Relaxed structures: CaLaFeSnO6

In CaLaFeSnO6, one O atom in 24 (site 6 of 6) was replaced by N or Cl. All runs used one cell of 40 atoms, in which the atoms and the lattice relaxed.

CaLaFeSnO6 (Pc), spin-polarized, not the ground state, relaxed in r2SCAN:
{"group": "Pc", "cell": {"a": 5.548, "b": 5.659, "c": 9.643, "beta": 124.92}, "sites": [["Ca", "2a", 0.9989, 0.2002, 0.9999], ["Fe", "2a", 0.2363, 0.2493, 0.7507], ["La", "2a", 0.4759, 0.2903, 0.4993], ["O", "2a", 0.0756, 0.0381, 0.2958], ["O", "2a", 0.3876, 0.4566, 0.2001], ["O", "2a", 0.479, 0.0428, 0.7036], ["O", "2a", 0.5782, 0.2748, 0.997], ["O", "2a", 0.9034, 0.2203, 0.5019], ["O", "2a", 0.9901, 0.4531, 0.7984], ["Sn", "2a", 0.7345, 0.2498, 0.2486]]}

CaLaFeSnO6 (Pc), spin-polarized, not the ground state, relaxed in PBEsol:
{"group": "Pc", "cell": {"a": 5.52, "b": 5.659, "c": 9.6, "beta": 124.83}, "sites": [["Ca", "2a", 0, 0.1974, 0.9997], ["Fe", "2a", 0.2361, 0.2485, 0.7507], ["La", "2a", 0.474, 0.2957, 0.4992], ["O", "2a", 0.0815, 0.0392, 0.2986], ["O", "2a", 0.3826, 0.4554, 0.198], ["O", "2a", 0.4785, 0.046, 0.7015], ["O", "2a", 0.5814, 0.2777, 0.996], ["O", "2a", 0.9003, 0.2179, 0.5029], ["O", "2a", 0.9908, 0.4509, 0.8], ["Sn", "2a", 0.7344, 0.2492, 0.2485]]}

CaLaFeSnO6 (Pc), spin-polarized, not the ground state, relaxed in HSE06:
{"group": "Pc", "cell": {"a": 5.535, "b": 5.653, "c": 9.628, "beta": 124.91}, "sites": [["Ca", "2a", 0.9984, 0.2013, 0.9997], ["Fe", "2a", 0.2362, 0.2486, 0.7506], ["La", "2a", 0.4749, 0.2925, 0.4993], ["O", "2a", 0.0768, 0.039, 0.2964], ["O", "2a", 0.389, 0.4571, 0.2003], ["O", "2a", 0.4795, 0.0437, 0.703], ["O", "2a", 0.5777, 0.2762, 0.9973], ["O", "2a", 0.9015, 0.2199, 0.5016], ["O", "2a", 0.991, 0.4544, 0.7983], ["Sn", "2a", 0.7346, 0.249, 0.2487]]}

N substituting for O (site 6 of 6) in CaLaFeSnO6 (Pc), 1 in 24, spin-polarized, not the ground state, relaxed in r2SCAN:
40
Lattice="5.5107 5.6318 0.0171 -5.5568 5.6765 0.0019 -5.4915 0.0354 7.9041" pbc="T T T"
La 2.852 4.015 0.022
Ca -0.02 6.787 0.023
O -3.243 7.221 0.033
O 2.28 7.191 0.042
N -1.174 2.49 1.645
O -1.554 5.467 1.628
O -1.098 8.228 1.604
O 3.946 5.389 1.651
Fe -2.583 1.486 1.954
Sn -5.466 4.268 1.988
Sn 0.06 4.256 2.012
Fe -2.708 7.081 1.984
O 1.277 5.909 2.323
O -3.815 3.088 2.374
O -4.296 5.911 2.364
O -3.856 8.734 2.382
O -2.214 1.268 3.93
O -2.222 6.919 3.95
La 0.153 7.288 3.945
Ca -2.78 10.211 3.938
O -5.975 4.126 3.979
O -0.428 4.153 4.002
Ca -2.759 4.542 3.951
La -5.41 7.322 3.981
O -3.804 3.118 5.55
O -4.302 5.886 5.593
O 1.224 5.881 5.593
O -3.825 8.774 5.563
Fe -5.447 4.267 5.914
Sn -8.217 7.117 5.948
Fe -5.46 9.93 5.945
Sn -2.678 7.089 5.951
O -6.541 2.62 6.322
O -1.507 5.435 6.324
O -7.04 5.464 6.281
O -6.561 8.276 6.327
Ca -5.486 1.144 7.869
La -8.145 4.06 7.9
O -5.011 4.404 7.908
O -4.987 10.096 7.909

N substituting for O (site 6 of 6) in CaLaFeSnO6 (Pc), 1 in 24, spin-polarized, not the ground state, relaxed in PBEsol:
40
Lattice="5.478 5.6253 0.0184 -5.5338 5.6797 0.0007 -5.4621 0.0404 7.8711" pbc="T T T"
La 2.842 3.978 0.022
Ca -0.034 6.766 0.019
O -3.259 7.236 0.039
O 2.243 7.203 0.058
N -1.17 2.481 1.64
O 3.908 5.376 1.621
O -1.565 5.462 1.601
O -1.095 8.212 1.58
Fe -2.574 1.474 1.945
Sn -5.442 4.275 1.98
Sn 0.057 4.253 2
Fe -2.697 7.079 1.977
O 1.268 5.926 2.325
O -3.785 3.104 2.38
O -4.288 5.934 2.372
O -3.824 8.74 2.385
O -2.184 1.258 3.901
Ca -2.75 4.559 3.935
O -2.19 6.907 3.926
La 0.16 7.313 3.925
Ca -2.783 10.225 3.925
O -5.975 4.11 3.971
O -0.443 4.138 3.993
La -5.381 7.356 3.964
O -3.781 3.134 5.511
O -4.304 5.897 5.549
O 1.195 5.882 5.545
O -3.805 8.786 5.531
Fe -5.423 4.274 5.886
Sn -8.183 7.118 5.922
Sn -2.666 7.088 5.929
Fe -5.438 9.936 5.922
O -6.492 2.62 6.322
O -1.512 5.417 6.315
O -7.018 5.452 6.27
O -6.518 8.273 6.312
Ca -5.469 1.133 7.846
La -8.096 4.037 7.871
O -4.966 4.422 7.862
O -4.946 10.112 7.866

N substituting for O (site 6 of 6) in CaLaFeSnO6 (Pc), 1 in 24, spin-polarized, not the ground state, relaxed in HSE06:
40
Lattice="5.4986 5.6366 0.0201 -5.5365 5.6735 0.0031 -5.4742 0.0345 7.8924" pbc="T T T"
La 2.852 4.002 0.029
O 0.485 4.365 0.015
Ca -0.015 6.793 0.029
O -3.223 7.229 0.033
O 2.277 7.206 0.039
N -1.151 2.486 1.626
O -1.557 5.458 1.619
O -1.087 8.233 1.611
O 3.932 5.383 1.651
Fe -2.573 1.489 1.957
Sn -5.444 4.271 1.984
Sn 0.06 4.273 2.021
Fe -2.695 7.074 1.983
O 1.258 5.915 2.338
O -3.789 3.088 2.364
O -4.286 5.913 2.367
O -3.848 8.735 2.379
O -2.19 1.275 3.924
O -2.205 6.916 3.95
La 0.159 7.309 3.947
Ca -2.757 10.212 3.933
O -5.943 4.112 3.97
O -0.433 4.138 4
Ca -2.754 4.543 3.954
La -5.376 7.338 3.974
O -3.795 3.111 5.546
O -4.288 5.889 5.581
O 1.224 5.893 5.581
O -3.812 8.769 5.552
Fe -5.427 4.27 5.91
Sn -8.185 7.112 5.94
Sn -2.667 7.086 5.947
Fe -5.437 9.932 5.938
O -6.528 2.62 6.308
O -1.503 5.433 6.326
O -7.021 5.456 6.273
O -6.542 8.277 6.324
Ca -5.465 1.14 7.849
La -8.109 4.043 7.882
O -4.953 10.099 7.903

Cl substituting for O (site 6 of 6) in CaLaFeSnO6 (Pc), 1 in 24, spin-polarized, not the ground state, relaxed in r2SCAN:
40
Lattice="5.6695 5.8231 0.0215 -5.5461 5.7029 0.0005 -5.561 -0.0444 7.9264" pbc="T T T"
O -3.112 7.266 0.009
O 0.702 4.614 0.06
O 2.341 7.432 0.061
Cl -0.912 2.422 1.445
O -1.518 5.473 1.617
O 3.946 5.44 1.711
O -0.962 8.341 1.669
Sn -5.504 4.303 2.008
Fe 2.762 7.143 2.02
Fe -2.632 7.172 1.999
Sn 0.239 4.504 2.065
O -3.827 3.133 2.39
O -4.278 5.96 2.353
O -3.73 8.909 2.419
O 1.246 6.124 2.548
O -2.14 1.252 3.929
O -0.444 4.107 3.955
O -5.964 4.169 4.018
Ca -2.768 4.607 3.955
O -2.194 7.008 3.982
La -5.281 7.381 4.045
Ca -2.607 10.372 3.999
La 0.154 7.595 4.063
O -3.816 3.116 5.606
O -4.248 5.962 5.626
O 1.377 6.033 5.609
O -3.737 8.899 5.592
Sn -8.178 7.135 5.9
Fe -5.418 9.991 5.872
Fe -5.413 4.321 6.016
Sn -2.62 7.18 6.025
O -6.611 2.556 6.311
O -7.04 5.447 6.327
O -1.436 5.521 6.327
O -6.529 8.303 6.329
Ca -5.355 0.925 7.539
La -2.52 4.007 7.937
La -8.304 4.106 7.858
Ca -5.529 6.897 7.922
O -4.96 10.193 7.939

Cl substituting for O (site 6 of 6) in CaLaFeSnO6 (Pc), 1 in 24, spin-polarized, not the ground state, relaxed in PBEsol:
40
Lattice="5.6362 5.8142 0.026 -5.5156 5.6962 -0.0013 -5.5249 -0.0415 7.8953" pbc="T T T"
La 3.028 4.017 0.017
O 0.718 4.613 0.05
O -3.107 7.277 0.009
O 2.303 7.445 0.073
Cl -0.909 2.402 1.441
O -1.527 5.451 1.592
O -0.953 8.324 1.65
O 3.894 5.432 1.697
Sn -5.475 4.304 1.997
Fe 2.737 7.131 2.014
Fe -2.612 7.157 1.989
Sn 0.234 4.496 2.06
O -3.788 3.126 2.393
O -4.258 5.961 2.361
O -3.705 8.898 2.434
O 1.233 6.132 2.557
O -2.093 1.238 3.902
Ca -2.759 4.616 3.935
O -0.459 4.094 3.958
O -5.95 4.153 4.01
O -2.161 6.987 3.965
La -5.227 7.401 4.018
Ca -2.599 10.376 3.984
La 0.155 7.609 4.056
O -3.787 3.129 5.566
O -4.235 5.96 5.587
O 1.351 6.034 5.57
O -3.711 8.907 5.563
Sn -8.124 7.129 5.867
Fe -5.388 9.98 5.851
Fe -5.374 4.325 5.993
Sn -2.601 7.167 6.008
O -6.556 2.549 6.3
O -7.002 5.429 6.321
O -1.426 5.494 6.328
O -6.467 8.299 6.317
Ca -5.314 0.923 7.506
La -8.242 4.074 7.825
Ca -5.508 6.875 7.893
O -4.911 10.194 7.899

Cl substituting for O (site 6 of 6) in CaLaFeSnO6 (Pc), 1 in 24, spin-polarized, not the ground state, relaxed in HSE06:
40
Lattice="5.6351 5.7936 0.0196 -5.5637 5.724 0.0012 -5.5546 -0.0202 7.9156" pbc="T T T"
La 3.005 4.04 0.03
Ca 0.019 6.947 0.012
O -3.125 7.288 0.012
O 0.669 4.6 0.051
Cl -0.922 2.419 1.447
O -1.571 5.438 1.646
O 3.936 5.354 1.721
O -1.004 8.319 1.676
Sn -5.518 4.337 2.004
Fe 2.747 7.138 2.003
Fe -2.653 7.172 2.003
Sn 0.205 4.488 2.064
O -4.31 6.012 2.337
O -3.882 3.214 2.379
O -3.775 8.911 2.391
O 1.175 6.088 2.566
Ca -2.779 4.608 3.935
Ca -2.651 10.386 3.947
O -2.124 1.245 3.98
O -0.455 4.083 3.975
O -5.967 4.21 4.038
O -2.201 7.017 3.972
La -5.316 7.383 4.028
La 0.174 7.601 4.021
O -3.799 8.903 5.545
O -3.834 3.108 5.606
O -4.263 5.953 5.595
O 1.333 6.001 5.616
Sn -8.188 7.158 5.914
Fe -5.455 10.01 5.866
Fe -5.439 4.346 5.996
Sn -2.642 7.192 5.99
O -6.607 2.608 6.291
O -1.452 5.528 6.32
O -6.549 8.362 6.337
O -7.038 5.485 6.369
Ca -5.348 0.973 7.527
La -8.326 4.105 7.867
O -3.256 7.44 7.908
O -5.004 10.22 7.9
